Relaxed structures: ScV2Ga4

One point defect at a time was put into ScV2Ga4: V-on-Sc antisite; Sc-on-V antisite. The perfect cell has 28 atoms. Its lattice was held, and the atoms relaxed.

A neutral V-on-Sc antisite in ScV2Ga4 (I4/mmm), 28-atom cell, spin-polarized, relaxed in r2SCAN:
{"group": "I4/mmm", "cell": {"a": 9.12, "c": 10.3}, "sites": [["Ga", "8i", 0, 0.2931, 0], ["Ga", "8j", 0, 0.3032, 0.5], ["Ga", "16n", 0, 0.1985, 0.2497], ["Sc", "2b", 0, 0, 0.5], ["Sc", "4d", 0, 0.5, 0.25], ["V", "2a", 0, 0, 0], ["V", "16m", 0.2496, 0.2496, 0.3745]]}

A neutral V-on-Sc antisite in ScV2Ga4 (I4/mmm), 28-atom cell, spin-polarized, relaxed in PBEsol:
{"group": "I4/mmm", "cell": {"a": 9.067, "c": 10.244}, "sites": [["Ga", "8i", 0, 0.2904, 0], ["Ga", "8j", 0, 0.3034, 0.5], ["Ga", "16n", 0, 0.1984, 0.2492], ["Sc", "2b", 0, 0, 0.5], ["Sc", "4d", 0, 0.5, 0.25], ["V", "2a", 0, 0, 0], ["V", "16m", 0.2497, 0.2497, 0.3739]]}

A neutral Sc-on-V antisite in ScV2Ga4 (I4/mmm), 28-atom cell, spin-polarized, relaxed in r2SCAN (doubtful):
{"group": "I-42m", "cell": {"a": 9.12, "c": 10.3}, "sites": [["Ga", "16j", 0.0497, 0.2507, 0.8765], ["Ga", "16j", 0.0538, 0.2539, 0.3689], ["Sc", "2b", 0, 0, 0.5], ["Sc", "8i", 0.2482, 0.2482, 0.6243], ["V", "2a", 0, 0, 0], ["V", "4c", 0, 0.5, 0], ["V", "4d", 0, 0.5, 0.25], ["V", "4e", 0, 0, 0.2441]]}

A neutral Sc-on-V antisite in ScV2Ga4 (I4/mmm), 28-atom cell, spin-polarized, relaxed in PBEsol:
{"group": "I-42m", "cell": {"a": 9.067, "c": 10.244}, "sites": [["Ga", "16j", 0.0497, 0.251, 0.8764], ["Ga", "16j", 0.0518, 0.254, 0.3683], ["Sc", "2b", 0, 0, 0.5], ["Sc", "8i", 0.2494, 0.2494, 0.6246], ["V", "2a", 0, 0, 0], ["V", "4c", 0, 0.5, 0], ["V", "4d", 0, 0.5, 0.25], ["V", "4e", 0, 0, 0.2423]]}
